Relaxed structures: NbV4Rh5

In NbV4Rh5, every Rh atom was replaced by Co, Pd or Au. Each began in the structure of NbV4Rh5, and the atoms and the lattice relaxed within its symmetry.

NbV4Rh5 (P4/mmm), relaxed in BEEF-vdW (VASP):
{"group": "P4/mmm", "cell": {"a": 2.772, "c": 18.531}, "sites": [["Nb", "1a", 0, 0, 0], ["Rh", "1d", 0.5, 0.5, 0.5], ["Rh", "2h", 0.5, 0.5, 0.1111], ["Rh", "2h", 0.5, 0.5, 0.3038], ["V", "2g", 0, 0, 0.2055], ["V", "2g", 0, 0, 0.4019]]}

NbV4Co5 (P4/mmm), relaxed in PBEsol (Quantum ESPRESSO):
{"group": "P4/mmm", "cell": {"a": 2.613, "c": 17.136}, "sites": [["Co", "1d", 0.5, 0.5, 0.5], ["Co", "2h", 0.5, 0.5, 0.1133], ["Co", "2h", 0.5, 0.5, 0.304], ["Nb", "1a", 0, 0, 0], ["V", "2g", 0, 0, 0.2058], ["V", "2g", 0, 0, 0.4021]]}

NbV4Co5 (P4/mmm), relaxed in BEEF-vdW (VASP):
{"group": "P4/mmm", "cell": {"a": 2.656, "c": 17.366}, "sites": [["Co", "1d", 0.5, 0.5, 0.5], ["Co", "2h", 0.5, 0.5, 0.1132], ["Co", "2h", 0.5, 0.5, 0.3038], ["Nb", "1a", 0, 0, 0], ["V", "2g", 0, 0, 0.2058], ["V", "2g", 0, 0, 0.402]]}

NbV4Pd5 (P4/mmm), relaxed in PBEsol (Quantum ESPRESSO):
{"group": "P4/mmm", "cell": {"a": 2.681, "c": 19.55}, "sites": [["Nb", "1a", 0, 0, 0], ["Pd", "1d", 0.5, 0.5, 0.5], ["Pd", "2h", 0.5, 0.5, 0.109], ["Pd", "2h", 0.5, 0.5, 0.3038], ["V", "2g", 0, 0, 0.2052], ["V", "2g", 0, 0, 0.4018]]}

NbV4Pd5 (P4/mmm), relaxed in BEEF-vdW (VASP):
{"group": "P4/mmm", "cell": {"a": 2.727, "c": 19.919}, "sites": [["Nb", "1a", 0, 0, 0], ["Pd", "1d", 0.5, 0.5, 0.5], ["Pd", "2h", 0.5, 0.5, 0.1088], ["Pd", "2h", 0.5, 0.5, 0.3037], ["V", "2g", 0, 0, 0.2052], ["V", "2g", 0, 0, 0.4018]]}

NbV4Au5 (P4/mmm), relaxed in PBEsol (Quantum ESPRESSO):
{"group": "P4/mmm", "cell": {"a": 2.726, "c": 20.511}, "sites": [["Au", "1d", 0.5, 0.5, 0.5], ["Au", "2h", 0.5, 0.5, 0.1083], ["Au", "2h", 0.5, 0.5, 0.3036], ["Nb", "1a", 0, 0, 0], ["V", "2g", 0, 0, 0.2057], ["V", "2g", 0, 0, 0.4019]]}

NbV4Au5 (P4/mmm), relaxed in BEEF-vdW (VASP):
{"group": "P4/mmm", "cell": {"a": 2.793, "c": 20.731}, "sites": [["Au", "1d", 0.5, 0.5, 0.5], ["Au", "2h", 0.5, 0.5, 0.1083], ["Au", "2h", 0.5, 0.5, 0.3037], ["Nb", "1a", 0, 0, 0], ["V", "2g", 0, 0, 0.2058], ["V", "2g", 0, 0, 0.4019]]}

NbV4Co5 (P4/mmm), held on the lattice of NbV4Rh5, relaxed in r2SCAN (VASP):
{"group": "P4/mmm", "cell": {"a": 2.75, "c": 18.355}, "sites": [["Co", "1d", 0.5, 0.5, 0.5], ["Co", "2h", 0.5, 0.5, 0.1162], ["Co", "2h", 0.5, 0.5, 0.3021], ["Nb", "1a", 0, 0, 0], ["V", "2g", 0, 0, 0.205], ["V", "2g", 0, 0, 0.4019]]}

NbV4Co5 (P4/mmm), held on the lattice of NbV4Rh5, relaxed in PBEsol (Quantum ESPRESSO):
{"group": "P4/mmm", "cell": {"a": 2.729, "c": 18.272}, "sites": [["Co", "1d", 0.5, 0.5, 0.5], ["Co", "2h", 0.5, 0.5, 0.1148], ["Co", "2h", 0.5, 0.5, 0.3034], ["Nb", "1a", 0, 0, 0], ["V", "2g", 0, 0, 0.2049], ["V", "2g", 0, 0, 0.402]]}

NbV4Co5 (P4/mmm), held on the lattice of NbV4Rh5, relaxed in BEEF-vdW (VASP):
{"group": "P4/mmm", "cell": {"a": 2.772, "c": 18.528}, "sites": [["Co", "1d", 0.5, 0.5, 0.5], ["Co", "2h", 0.5, 0.5, 0.1145], ["Co", "2h", 0.5, 0.5, 0.3032], ["Nb", "1a", 0, 0, 0], ["V", "2g", 0, 0, 0.2051], ["V", "2g", 0, 0, 0.402]]}
